Relaxed structures: Ca2TiSnO6

In Ca2TiSnO6, every Ti atom was replaced by Zr or Hf. Each began in the structure of Ca2TiSnO6, and the atoms and the lattice relaxed within its symmetry.

Ca2ZrSnO6 (Amm2), unstable to distortion according to a learned potential, relaxed in PBE (Quantum ESPRESSO) (doubtful):
{"group": "Amm2", "cell": {"a": 3.898, "b": 7.809, "c": 9.8}, "sites": [["Ca", "4d", 0, 0.2476, 0.1585], ["O", "2a", 0, 0, 0.0202], ["O", "2a", 0, 0, 0.5216], ["O", "2b", 0.5, 0, 0.2511], ["O", "2b", 0.5, 0, 0.7566], ["O", "4e", 0.5, 0.2476, 0.5188], ["Sn", "2b", 0.5, 0, 0.4527], ["Zr", "2b", 0.5, 0, 0.9531]]}

Ca2ZrSnO6 (Amm2), held on the lattice of Ca2TiSnO6, relaxed in PBE (Quantum ESPRESSO):
{"group": "Amm2", "cell": {"a": 3.772, "b": 7.631, "c": 9.692}, "sites": [["Ca", "4d", 0, 0.2468, 0.1643], ["O", "2a", 0, 0, 0.0227], ["O", "2a", 0, 0, 0.5241], ["O", "2b", 0.5, 0, 0.2484], ["O", "2b", 0.5, 0, 0.7494], ["O", "4e", 0.5, 0.2488, 0.5182], ["Sn", "2b", 0.5, 0, 0.4513], ["Zr", "2b", 0.5, 0, 0.9488]]}
